Relaxed structures: CaZnTeO5

One point defect at a time was put into CaZnTeO5: Zn vacancy; Zn-on-Te antisite. The perfect cell has 32 atoms. Its lattice was held, and the atoms relaxed.

CaZnTeO5 (C2/c), relaxed in r2SCAN:
{"group": "C2/c", "cell": {"a": 6.67, "b": 9.223, "c": 7.409, "beta": 114.57}, "sites": [["Ca", "4e", 0, 0.3311, 0.75], ["O", "4e", 0, 0.0706, 0.75], ["O", "8f", 0.0971, 0.1945, 0.0865], ["O", "8f", 0.1986, 0.4545, 0.419], ["Te", "4a", 0, 0, 0], ["Zn", "4e", 0, 0.3097, 0.25]]}

CaZnTeO5 (C2/c), relaxed in r2SCAN+D3(BJ):
{"group": "C2/c", "cell": {"a": 6.574, "b": 9.207, "c": 7.353, "beta": 113.7}, "sites": [["Ca", "4e", 0, 0.3334, 0.75], ["O", "4e", 0, 0.0731, 0.75], ["O", "8f", 0.1005, 0.1931, 0.0888], ["O", "8f", 0.1969, 0.4529, 0.4256], ["Te", "4a", 0, 0, 0], ["Zn", "4e", 0, 0.3108, 0.25]]}

A neutral Zn vacancy in CaZnTeO5 (C2/c), 32-atom cell, spin-polarized, relaxed in r2SCAN:
31
Lattice="-6.6698 0 -0.0673 0.1867 -4.6115 6.7409 0.1867 4.6115 6.7409" pbc="T T T"
O -4.923 -0.397 0.574
O -0.827 -0.72 1.632
Ca -4.505 1.429 2.172
O -2.084 1.749 2.764
O -3.351 -0.533 2.886
Te -1.588 -0.026 3.341
O -6.45 0.485 3.626
O -1.144 -1.712 4.093
Zn -2.361 -2.855 5.03
Ca -5.696 -1.399 4.997
O -2.361 0.668 5.03
Ca -2.361 3.024 5.03
O -3.578 -1.712 5.968
O -0.104 2.903 6.012
O -1.551 -4.209 6.144
O -4.942 0.485 6.368
Te -6.446 -4.573 6.649
Te -3.135 -0.026 6.72
O -1.371 -0.533 7.175
O -6.151 -2.823 7.346
O -2.638 1.749 7.297
Ca -0.217 1.429 7.889
Zn -3.819 2.825 8.326
O -3.895 -0.72 8.429
Zn -0.716 -1.787 8.476
O -5.055 1.788 9.388
O 0.2 -0.397 9.486
Te -4.759 0.038 10.085
O -2.985 0.402 10.658
O -4.432 -1.709 10.79
O -5.509 0.778 11.738

A neutral Zn vacancy in CaZnTeO5 (C2/c), 32-atom cell, spin-polarized, relaxed in PBEsol:
31
Lattice="-6.6982 0 -0.0328 0.1526 -4.6049 6.7391 0.1526 4.6049 6.7391" pbc="T T T"
O -4.949 -0.39 0.637
O -0.857 -0.738 1.635
Ca -4.554 1.417 2.236
O -2.109 1.767 2.78
O -3.378 -0.528 2.902
Te -1.598 -0.019 3.354
O -6.482 0.475 3.668
O -1.158 -1.715 4.12
Zn -2.397 -2.829 5.042
Ca -5.746 -1.399 5.026
O -2.397 0.69 5.042
Ca -2.397 3.021 5.042
O -3.637 -1.715 5.965
O -0.152 2.89 6.016
O -1.604 -4.192 6.146
O -5.011 0.475 6.383
Te -6.514 -4.581 6.681
Te -3.197 -0.019 6.73
O -1.417 -0.528 7.182
O -2.686 1.767 7.304
O -6.209 -2.814 7.383
Ca -0.24 1.417 7.848
O -3.938 -0.738 8.449
Zn -3.874 2.806 8.355
Zn -0.768 -1.799 8.468
O 0.154 -0.39 9.447
O -5.131 1.791 9.408
Te -4.826 0.024 10.11
O -3.038 0.413 10.678
O -4.49 -1.715 10.808
O -5.594 0.787 11.765

A neutral Zn vacancy in CaZnTeO5 (C2/c), 32-atom cell, spin-polarized, relaxed in r2SCAN+D3(BJ):
31
Lattice="-6.5727 0 -0.1055 0.2227 -4.6034 6.7375 0.2227 4.6034 6.7375" pbc="T T T"
O -4.81 -0.392 0.514
O -0.825 -0.745 1.597
Ca -4.457 1.415 2.183
O -2.069 1.735 2.744
O -3.314 -0.547 2.906
Te -1.538 -0.033 3.322
O -6.33 0.502 3.581
O -1.096 -1.72 4.069
Zn -2.298 -2.864 5.014
Ca -5.584 -1.345 4.961
O -2.298 0.663 5.014
Ca -2.298 3.008 5.014
O -3.5 -1.72 5.958
O -0.03 2.913 5.952
O -4.838 0.502 6.341
Te -6.303 -4.553 6.612
Te -3.058 -0.033 6.705
O -1.282 -0.547 7.121
O -6.02 -2.821 7.333
O -2.527 1.735 7.283
Ca -0.139 1.415 7.844
Zn -3.686 2.839 8.294
O -3.77 -0.745 8.43
Zn -0.687 -1.765 8.471
O -4.926 1.782 9.326
O 0.214 -0.392 9.513
Te -4.643 0.05 10.048
O -2.866 0.386 10.627
O -4.343 -1.69 10.813
O -5.362 0.818 11.698
O -1.284 0.386 12.875

A neutral Zn-on-Te antisite in CaZnTeO5 (C2/c), 32-atom cell, spin-polarized, relaxed in r2SCAN:
{"group": "P-1", "cell": {"a": 6.67, "b": 8.169, "c": 8.169, "alpha": 68.73, "beta": 88.21, "gamma": 88.21}, "sites": [["Ca", "2i", 0.1175, 0.7064, 0.0547], ["Ca", "2i", 0.3573, 0.8056, 0.4562], ["O", "2i", 0.0092, 0.8322, 0.7385], ["O", "2i", 0.052, 0.7425, 0.3425], ["O", "2i", 0.1691, 0.4483, 0.3088], ["O", "2i", 0.2008, 0.3977, 0.0094], ["O", "2i", 0.2408, 0.0002, 0.9118], ["O", "2i", 0.27, 0.5041, 0.5863], ["O", "2i", 0.3111, 0.0971, 0.4885], ["O", "2i", 0.3695, 0.0553, 0.1926], ["O", "2i", 0.4476, 0.763, 0.1535], ["O", "2i", 0.4675, 0.6757, 0.7639], ["Te", "1d", 0.5, 0, 0], ["Te", "2i", 0.2558, 0.2531, 0.2514], ["Zn", "1g", 0, 0.5, 0.5], ["Zn", "2i", 0.1224, 0.0659, 0.6806], ["Zn", "2i", 0.3872, 0.4386, 0.8149]]}

A neutral Zn-on-Te antisite in CaZnTeO5 (C2/c), 32-atom cell, spin-polarized, relaxed in PBEsol:
{"group": "P-1", "cell": {"a": 6.698, "b": 8.164, "c": 8.164, "alpha": 68.68, "beta": 88.7, "gamma": 88.7}, "sites": [["Ca", "2i", 0.1171, 0.7078, 0.0552], ["Ca", "2i", 0.3586, 0.7991, 0.4578], ["O", "2i", 0.008, 0.8383, 0.7451], ["O", "2i", 0.0543, 0.7408, 0.3393], ["O", "2i", 0.1518, 0.4465, 0.2986], ["O", "2i", 0.1999, 0.3947, 0.005], ["O", "2i", 0.2381, 0.002, 0.9135], ["O", "2i", 0.2627, 0.5014, 0.58], ["O", "2i", 0.309, 0.0954, 0.4898], ["O", "2i", 0.3769, 0.0514, 0.1977], ["O", "2i", 0.447, 0.7599, 0.1531], ["O", "2i", 0.472, 0.6713, 0.758], ["Te", "1d", 0.5, 0, 0], ["Te", "2i", 0.2558, 0.2512, 0.2495], ["Zn", "1g", 0, 0.5, 0.5], ["Zn", "2i", 0.1224, 0.0723, 0.6788], ["Zn", "2i", 0.3752, 0.437, 0.8064]]}
